Orthorhombic Ta6MoW3 from first principles

This crystal was built from Nb3Mo2 (I4/mmm) by replacing 75% of the Mo by W in an ordered pattern, then replacing Nb by Ta.

Method
The geometry is from r2SCAN (500 eV cutoff) under symmetry constraints. Values from the hybrid HSE06, PBEsol and the machine-learned potential PET-MAD-S 1.6 follow a separate relaxation.

Computing times, on virtual CPUs of a shared AMD EPYC server
Method | k-points | One run
r2SCAN | 7×7×7 | 2.2 min on 1 CPU
PBEsol | 7×7×7 | 94 s on 1 CPU
r2SCAN+D3(BJ) | 7×7×7 | 75 s on 1 CPU
HSE06 | 7×7×7 | 85 s on 12 CPUs
HISS | 7×7×7 | 77 s on 12 CPUs
PET-MAD-S 1.6 | n/a | under 1 s on 1 CPU
PBEsol+DMFT (w2dynamics) | 8×8×8 | not given
One run is the wall time to compute the 10-atom cell from scratch, at fixed geometry with those k-points, plus any analysis of its bands, orbitals and charges, which differs between methods. DMFT's k-points and times are for primitive cells, which can have fewer atoms, and one run covers its bands and all the iterations of its loop.

HSE06 tends to make a metal's bands too wide and its moments too large, so a GGA is often nearer to measurement. The density of states is a broadened average over interpolated bands, and can be 20% or more from the value at the Fermi level itself.

Structure
The crystal is orthorhombic, Amm2 (No. 38), with a = 4.581 Å, b = 4.587 Å, c = 16.181 Å. Its sites are Ta 2a (0, 0, 0.0003), 2b (1/2, 0, 0.5002), 2a (0, 0, 0.1956), 2b (1/2, 0, 0.6957), 2b (1/2, 0, 0.3037), 2a (0, 0, 0.8044); W 2a (0, 0, 0.3997), 2b (1/2, 0, 0.9001), 2b (1/2, 0, 0.1000); Mo 2a (0, 0, 0.6002).

Properties
Formation energy (eV/atom): r2SCAN gives −0.106, HSE06 gives −0.111, PBEsol gives −0.106, PET-MAD-S 1.6 gives −0.093
Volume per atom (Å³): r2SCAN gives 17.00, HSE06 gives 16.97, PBEsol gives 16.69, PET-MAD-S 1.6 gives 17.09
Bulk modulus (GPa): HSE06 gives 240, PBEsol gives 244, PET-MAD-S 1.6 gives 169
Density of states at E_F (states/eV per atom): r2SCAN gives 0.81, HSE06 gives 0.70, PBEsol gives 0.82
Highest phonon at Γ (cm⁻¹): r2SCAN gives 216, HSE06 gives 219, PBEsol gives 216, PET-MAD-S 1.6 gives 201

It has no band gap in r2SCAN, and the states at the Fermi level are mainly Ta d and W d. It has none in HSE06 or HISS either. Dynamical mean-field theory (PBEsol+DMFT in w2dynamics; U = 3.2 eV and J = 0.53 eV on Mo d) describes the paramagnet at 600 K. Such results depend on U and J. The paramagnet is a Fermi liquid. It has a mass enhancement of 1.0 and no large unscreened d moment.

Stability
At 0 K, r2SCAN finds no imaginary vibration at the zone centre.